Relaxed structures: Sc4CNSe2

One point defect at a time was put into Sc4CNSe2: C vacancy; N-on-C antisite; Sc vacancy (next to 2 C and 1 N). The perfect cell has 32 atoms. Its lattice was held, and the atoms relaxed.

A neutral C vacancy in Sc4CNSe2 (P2/m), 32-atom cell, relaxed in r2SCAN:
{"group": "C2/m", "cell": {"a": 12.006, "b": 13.88, "c": 7.274, "beta": 123.38}, "sites": [["C", "2b", 0, 0.5, 0], ["C", "4g", 0, 0.2484, 0], ["N", "8j", 0.2488, 0.1246, 0.9982], ["Sc", "4i", 0.2306, 0.5, 0.1953], ["Sc", "4i", 0.2445, 0, 0.199], ["Sc", "8j", 0.0164, 0.3764, 0.8041], ["Sc", "8j", 0.0208, 0.1333, 0.7949], ["Sc", "8j", 0.2299, 0.2499, 0.1945], ["Se", "2c", 0, 0, 0.5], ["Se", "2d", 0, 0.5, 0.5], ["Se", "4h", 0, 0.2536, 0.5], ["Se", "8j", 0.247, 0.1238, 0.4943]]}

A neutral C vacancy in Sc4CNSe2 (P2/m), 32-atom cell, relaxed in PBEsol:
{"group": "C2/m", "cell": {"a": 11.868, "b": 13.721, "c": 7.215, "beta": 123.23}, "sites": [["C", "2b", 0, 0.5, 0], ["C", "4g", 0, 0.2483, 0], ["N", "8j", 0.2487, 0.1245, 0.9983], ["Sc", "4i", 0.2308, 0.5, 0.1953], ["Sc", "4i", 0.2443, 0, 0.199], ["Sc", "8j", 0.0165, 0.3764, 0.8039], ["Sc", "8j", 0.0208, 0.1332, 0.795], ["Sc", "8j", 0.2303, 0.2499, 0.1948], ["Se", "2c", 0, 0, 0.5], ["Se", "2d", 0, 0.5, 0.5], ["Se", "4h", 0, 0.2536, 0.5], ["Se", "8j", 0.2473, 0.1239, 0.4949]]}

A neutral N-on-C antisite in Sc4CNSe2 (P2/m), 32-atom cell, relaxed in r2SCAN:
{"group": "C2/m", "cell": {"a": 12.006, "b": 13.88, "c": 7.274, "beta": 123.38}, "sites": [["C", "2b", 0, 0.5, 0], ["C", "4g", 0, 0.2486, 0], ["N", "2a", 0, 0, 0], ["N", "8j", 0.2486, 0.124, 0.0002], ["Sc", "4i", 0.2306, 0, 0.1931], ["Sc", "4i", 0.2309, 0.5, 0.1947], ["Sc", "8j", 0.0174, 0.375, 0.8027], ["Sc", "8j", 0.0176, 0.1254, 0.8043], ["Sc", "8j", 0.2313, 0.2497, 0.1952], ["Se", "2c", 0, 0, 0.5], ["Se", "2d", 0, 0.5, 0.5], ["Se", "4h", 0, 0.2493, 0.5], ["Se", "8j", 0.2493, 0.1247, 0.4981]]}

A neutral N-on-C antisite in Sc4CNSe2 (P2/m), 32-atom cell, relaxed in PBEsol:
{"group": "C2/m", "cell": {"a": 11.868, "b": 13.721, "c": 7.215, "beta": 123.23}, "sites": [["C", "2b", 0, 0.5, 0], ["C", "4g", 0, 0.2487, 0], ["N", "2a", 0, 0, 0], ["N", "8j", 0.2488, 0.1242, 0.0002], ["Sc", "4i", 0.2305, 0, 0.193], ["Sc", "4i", 0.2312, 0.5, 0.1948], ["Sc", "8j", 0.0177, 0.375, 0.8025], ["Sc", "8j", 0.0177, 0.1251, 0.8043], ["Sc", "8j", 0.2316, 0.2498, 0.1952], ["Se", "2c", 0, 0, 0.5], ["Se", "2d", 0, 0.5, 0.5], ["Se", "4h", 0, 0.2492, 0.5], ["Se", "8j", 0.2495, 0.1248, 0.4984]]}

A neutral Sc vacancy (next to 2 C and 1 N) in Sc4CNSe2 (P2/m), 32-atom cell, relaxed in r2SCAN:
31
Lattice="4.0021 0 6.0738 -6.0029 6.9398 -0.0003 -6.0029 -6.9398 -0.0003" pbc="T T T"
N -3.041 -1.816 0.012
N -9.044 -1.654 0.011
C -5.974 0.019 0
N -2.967 1.735 0.03
C -5.974 3.451 0
Sc -7.928 -3.469 1.217
Sc -5.032 -1.772 1.206
Sc -1.925 -0.001 1.217
Sc -8.021 0.058 1.18
Sc -4.98 1.735 1.198
Sc -8.021 3.412 1.18
Sc -5.032 5.242 1.206
Se -0.996 -1.767 3.044
Se -6.999 -1.703 3.043
Se -4.021 0.002 3.016
Se -0.93 1.735 3.037
Se -4.021 3.468 3.016
Se -4.016 -6.905 3.054
Se -4.016 -3.505 3.054
Se -6.996 1.735 3.069
Sc -3.031 -1.73 4.827
Sc -2.944 1.735 4.823
Sc -3.031 5.2 4.827
Sc -2.987 -5.205 4.925
Sc -0.006 -0.014 4.862
Sc -0.006 3.483 4.862
Sc -0.057 -3.535 4.993
Sc -6.06 0.065 4.992
C -2.099 -3.324 6.004
N -4.803 1.735 5.983
C -2.099 6.794 6.004

A neutral Sc vacancy (next to 2 C and 1 N) in Sc4CNSe2 (P2/m), 32-atom cell, relaxed in PBEsol:
31
Lattice="3.9548 0 6.034 -5.934 6.8607 0.001 -5.934 -6.8607 0.001" pbc="T T T"
N -3.001 -1.784 0.015
N -8.935 -1.646 0.016
C -5.909 0.015 0.001
N -2.937 1.715 0.033
C -5.909 3.415 0.001
Sc -7.853 -3.424 1.211
Sc -4.971 -1.749 1.201
Sc -1.919 -0.006 1.21
Sc -7.928 0.053 1.175
Sc -4.925 1.715 1.193
Sc -7.928 3.377 1.175
Sc -4.971 5.179 1.201
Se -3.976 -6.81 3.026
Se -3.976 -3.481 3.026
Se -0.985 -1.75 3.028
Se -6.919 -1.68 3.029
Se -3.98 -0.001 3.002
Se -6.915 1.715 3.047
Se -0.905 1.715 3.006
Se -3.98 3.431 3.002
Sc -2.998 -1.714 4.797
Sc -0.003 -0.013 4.834
Sc -2.911 1.715 4.789
Sc -0.003 3.443 4.834
Sc -2.998 5.144 4.797
Sc -2.953 -5.146 4.897
Sc -0.05 -3.495 4.956
Sc -5.984 0.064 4.957
N -4.756 1.715 5.944
C -2.072 -3.294 5.971
C -2.072 6.724 5.971
